Computed properties of AgZn2AlO4 (I-42m)

This crystal was built from AgZn2AlS4 (I-42m) by replacing S by O.

r2SCAN: meta-GGA DFT (our DFT code), gave the structure
HSE06: hybrid DFT (our DFT code), at the r2SCAN geometry
PBEsol: plane-wave DFT (our DFT code), relaxed for itself

Computing times, on virtual CPUs of a shared AMD EPYC server
Method | k-points | One run
r2SCAN (our DFT code) | 7×7×7 | 33 s on 1 CPU
PBEsol (our DFT code) | 7×7×7 | 27 s on 1 CPU
r2SCAN+D4 (our DFT code) | 7×7×7 | 19 s on 1 CPU
LMBJ (VASP) | 7×7×7 | not given
PBE0 (VASP) | 4×4×4 | not given
HSE06 (our DFT code) | 4×4×4 | 59 s on 1 CPU
One run is the wall time to compute the 8-atom cell from scratch, at fixed geometry with those k-points, plus any analysis of its bands, orbitals and charges, which differs between methods.

Method | Band gap (eV) | Formation energy (eV/atom) | Volume per atom (Å³) | Bulk modulus (GPa)
r2SCAN | 0.77 | −1.817 | 12.11 | n/a
HSE06 | 1.92 | n/a | n/a | n/a
PBEsol | 0.21 | −1.631 | 12.07 | 138

In r2SCAN the gap is indirect; the valence edge is mainly O p and Ag d; the conduction edge is mainly Zn s, Ag s and O s. PBE0 typically makes a semiconductor's gap 0.5 eV too wide. The hybrid PBE0 in the program VASP disagrees on the band gap, giving 2.62 eV.

At 0 K, r2SCAN finds no imaginary vibration at the zone centre.

The crystal is tetragonal (I-42m). Its primitive cell in JSON:
{"lattice_angstrom": [[-2.4084, 2.4084, 4.1767], [2.4084, -2.4084, 4.1767], [2.4084, 2.4084, -4.1767]], "species": ["Al", "O", "O", "O", "O", "Zn", "Zn", "Ag"], "fractional": [[0.5, 0.5, 0.0], [0.1654, 0.5704, 0.0], [0.4296, 0.4296, 0.595], [0.5704, 0.1654, 0.0], [0.8346, 0.8346, 0.405], [0.25, 0.75, 0.5], [0.75, 0.25, 0.5], [0.0, 0.0, 0.0]]}